Relaxed structures: Mo2Ru3Si3Ge2

One point defect at a time was put into Mo2Ru3Si3Ge2: Si vacancy (next to 2 Ge, 2 Mo, 6 Ru and 4 Si); Ge-on-Si antisite (next to 2 Ge, 4 Mo, 4 Ru and 4 Si); Ge vacancy. The perfect cell has 30 atoms. Its lattice was held, and the atoms relaxed.

A neutral Si vacancy (next to 2 Ge, 2 Mo, 6 Ru and 4 Si) in Mo2Ru3Si3Ge2 (P2/m), 30-atom cell, relaxed in r2SCAN:
29
Lattice="-6.7524 0 0.0076 0.0075 0 -6.792 0 -8.801 0" pbc="T T T"
Ge -4.804 -4.365 -6.072
Ge -4.804 -1.502 -6.072
Ge -4.922 -7.334 -5.92
Mo -2.717 -5.661 -5.437
Mo -2.717 -0.206 -5.437
Mo -2.612 -2.934 -5.347
Si -0.568 -4.514 -4.699
Si -0.568 -1.353 -4.699
Ru -5.496 -2.934 -4.054
Ru -5.365 -5.833 -3.969
Ru -5.365 -0.034 -3.969
Si -3.187 -7.334 -3.534
Si -3.459 -4.429 -3.341
Si -3.459 -1.438 -3.341
Ru -1.29 -2.934 -2.757
Ru -1.36 -5.835 -2.732
Ru -1.36 -0.033 -2.732
Si -6.255 -7.334 -2.194
Si -6.131 -4.395 -2.033
Si -6.131 -1.472 -2.033
Mo -4.068 -8.559 -1.37
Mo -4.068 -6.109 -1.37
Mo -4.061 -2.934 -1.447
Ge -1.96 -4.391 -0.796
Ge -1.96 -1.477 -0.796
Ge -1.861 -7.334 -0.525
Ru -6.709 -5.815 -0.09
Ru -6.709 -0.052 -0.09
Ru -6.726 -2.934 0.005

A neutral Si vacancy (next to 2 Ge, 2 Mo, 6 Ru and 4 Si) in Mo2Ru3Si3Ge2 (P2/m), 30-atom cell, relaxed in PBEsol:
29
Lattice="-6.719 0 0.0016 0.0015 0 -6.7496 0 -8.8228 0" pbc="T T T"
Ru -6.693 -2.941 -6.744
Ge -4.767 -4.377 -6.045
Ge -4.767 -1.505 -6.045
Ge -4.899 -7.352 -5.897
Mo -2.714 -5.707 -5.411
Mo -2.714 -0.175 -5.411
Mo -2.588 -2.941 -5.314
Si -0.577 -4.53 -4.684
Si -0.577 -1.352 -4.684
Ru -5.342 -5.845 -3.95
Ru -5.464 -2.941 -4.027
Ru -5.342 -0.037 -3.95
Si -3.183 -7.352 -3.51
Si -3.431 -4.433 -3.334
Si -3.431 -1.449 -3.334
Ru -1.358 -5.847 -2.714
Ru -1.301 -2.941 -2.744
Ru -1.358 -0.035 -2.714
Si -6.222 -7.352 -2.185
Si -6.1 -4.409 -2.02
Si -6.1 -1.473 -2.02
Mo -4.049 -8.587 -1.368
Mo -4.049 -6.118 -1.368
Mo -4.049 -2.941 -1.433
Ge -1.964 -4.399 -0.775
Ge -1.964 -1.483 -0.775
Ge -1.858 -7.352 -0.531
Ru -6.679 -5.829 -0.085
Ru -6.679 -0.053 -0.085

A neutral Ge-on-Si antisite (next to 2 Ge, 4 Mo, 4 Ru and 4 Si) in Mo2Ru3Si3Ge2 (P2/m), 30-atom cell, relaxed in r2SCAN:
{"group": "P2/m", "cell": {"a": 6.752, "b": 8.801, "c": 6.792, "beta": 90.13}, "sites": [["Ge", "1g", 0.5, 0, 0.5], ["Ge", "2m", 0.295, 0, 0.0991], ["Ge", "4o", 0.2911, 0.3326, 0.1045], ["Mo", "2n", 0.3938, 0.5, 0.7943], ["Mo", "4o", 0.3952, 0.1718, 0.788], ["Ru", "1b", 0, 0.5, 0], ["Ru", "2i", 0, 0.1662, 0], ["Ru", "2n", 0.1916, 0.5, 0.4021], ["Ru", "4o", 0.1874, 0.1677, 0.3995], ["Si", "2l", 0.5, 0.3398, 0.5], ["Si", "2m", 0.0922, 0, 0.6963], ["Si", "4o", 0.0916, 0.3334, 0.6928]]}

A neutral Ge-on-Si antisite (next to 2 Ge, 4 Mo, 4 Ru and 4 Si) in Mo2Ru3Si3Ge2 (P2/m), 30-atom cell, relaxed in PBEsol:
{"group": "P2/m", "cell": {"a": 6.719, "b": 8.823, "c": 6.75, "beta": 90.03}, "sites": [["Ge", "1g", 0.5, 0, 0.5], ["Ge", "2m", 0.2954, 0, 0.1], ["Ge", "4o", 0.2935, 0.333, 0.1031], ["Mo", "2n", 0.3948, 0.5, 0.7934], ["Mo", "4o", 0.3952, 0.1699, 0.7902], ["Ru", "1b", 0, 0.5, 0], ["Ru", "2i", 0, 0.1664, 0], ["Ru", "2n", 0.1923, 0.5, 0.402], ["Ru", "4o", 0.1883, 0.1681, 0.3997], ["Si", "2l", 0.5, 0.3372, 0.5], ["Si", "2m", 0.0927, 0, 0.6962], ["Si", "4o", 0.0929, 0.3337, 0.6942]]}

A neutral Ge vacancy in Mo2Ru3Si3Ge2 (P2/m), 30-atom cell, relaxed in r2SCAN:
29
Lattice="-6.7524 0 0.0076 0.0075 0 -6.792 0 -8.801 0" pbc="T T T"
Ge -4.782 -4.553 -6.027
Ge -4.797 -1.339 -5.969
Mo -2.687 -8.617 -5.368
Mo -2.689 -6.111 -5.372
Mo -2.707 -3.018 -5.395
Si -0.459 -7.326 -4.768
Si -0.681 -1.444 -4.756
Si -0.649 -4.445 -4.747
Ru -5.471 -2.931 -4.078
Ru -5.451 -5.848 -3.981
Ru -5.466 -0.003 -3.951
Si -3.315 -1.469 -3.487
Si -3.363 -4.391 -3.408
Si -3.539 -7.342 -3.292
Ru -1.347 -8.785 -2.761
Ru -1.299 -5.882 -2.763
Ru -1.301 -2.937 -2.762
Si -6.13 -4.408 -2.105
Si -6.206 -1.457 -2.133
Si -6.077 -7.317 -1.947
Mo -4.035 -5.713 -1.414
Mo -4.08 -2.746 -1.374
Mo -4.086 -0.198 -1.368
Ge -2.043 -7.338 -0.792
Ge -1.891 -4.415 -0.714
Ge -1.872 -1.474 -0.676
Ru -0.024 -5.87 -0.009
Ru -6.722 -2.951 -0.017
Ru -0.04 -0.008 -0.013

A neutral Ge vacancy in Mo2Ru3Si3Ge2 (P2/m), 30-atom cell, relaxed in PBEsol:
29
Lattice="-6.719 0 0.0016 0.0015 0 -6.7496 0 -8.8228 0" pbc="T T T"
Ge -4.752 -4.541 -6.008
Ge -4.766 -1.356 -5.954
Mo -2.695 -2.988 -5.351
Mo -2.683 -8.628 -5.343
Mo -2.691 -6.1 -5.349
Si -0.467 -7.346 -4.748
Si -0.653 -4.45 -4.725
Si -0.672 -1.446 -4.73
Ru -5.422 -5.862 -3.968
Ru -5.434 -2.941 -4.045
Ru -5.43 -0.007 -3.944
Si -3.346 -4.404 -3.388
Si -3.313 -1.473 -3.444
Si -3.509 -7.362 -3.285
Ru -1.337 -8.808 -2.751
Ru -1.31 -5.897 -2.756
Ru -1.298 -2.947 -2.74
Si -6.102 -4.419 -2.087
Si -6.156 -1.467 -2.109
Si -6.047 -7.345 -1.947
Mo -4.029 -5.754 -1.407
Mo -4.068 -2.823 -1.354
Mo -4.058 -0.187 -1.371
Ge -2.028 -7.356 -0.786
Ge -1.914 -4.42 -0.7
Ge -1.886 -1.473 -0.672
Ru -0.029 -5.877 -0.017
Ru -6.701 -2.952 -0.003
Ru -0.031 -0.008 -0.014
